Crystal record: SrNiCu2Ga4 (R-3m)

The starting structure is a calculated one from the Alexandria database (agm004797417).

Method
The geometry is from r2SCAN (our DFT code, 500 eV cutoff) under symmetry constraints. Values from PBEsol (our DFT code) and the machine-learned potential SevenNet-0 follow a separate relaxation.

Computing times, on virtual CPUs of a shared AMD EPYC server
Method | k-points | One run
r2SCAN (our DFT code) | 11×11×11 | 2.5 min on 1 CPU
r2SCAN (VASP) | 11×11×11 | not given
PBEsol (our DFT code) | 11×11×11 | 91 s on 1 CPU
r2SCAN (our DFT code, second run) | 11×11×11 | 82 s on 1 CPU
HSE06 (our DFT code) | 10×10×10 | 57 s on 16 CPUs
HSE03 (our DFT code) | 10×10×10 | 59 s on 16 CPUs
SevenNet-0 | n/a | under 1 s on 1 CPU
One run is the wall time to compute the 8-atom cell from scratch, at fixed geometry with those k-points, plus any analysis of its bands, orbitals and charges, which differs between methods.

The properties listed below are for a state with no moment on Ni. The density of states is a broadened average over interpolated bands, and can be 20% or more from the value at the Fermi level itself.

Structure
{"space_group": "R-3m (No. 166, hexagonal axes)", "abc_angstrom": [4.117, 4.117, 28.026], "angles": [90, 90, 120], "sites": [["Ni", "3b", 0, 0, 0.5], ["Cu", "6c", 0, 0, 0.2271], ["Ga", "6c", 0, 0, 0.1337], ["Ga", "6c", 0, 0, 0.4104], ["Sr", "3a", 0, 0, 0]]}

Properties
Property | Method and value
Formation energy (eV/atom) | r2SCAN gives −0.300, PBEsol gives −0.303, SevenNet-0 gives −0.316
Volume per atom (Å³) | r2SCAN gives 17.14, PBEsol gives 16.83, SevenNet-0 gives 17.23
Bulk modulus (GPa) | PBEsol gives 78
Density of states at E_F (states/eV per atom) | r2SCAN gives 0.34, PBEsol gives 0.36
Highest phonon at Γ (cm⁻¹) | PBEsol gives 208, SevenNet-0 gives 215

It has no band gap in r2SCAN. It has none in HSE06 or HSE03 either.

Stability
At 0 K, PBEsol finds no imaginary vibration at the zone centre, though SevenNet-0 finds almost no stiffness against one strain.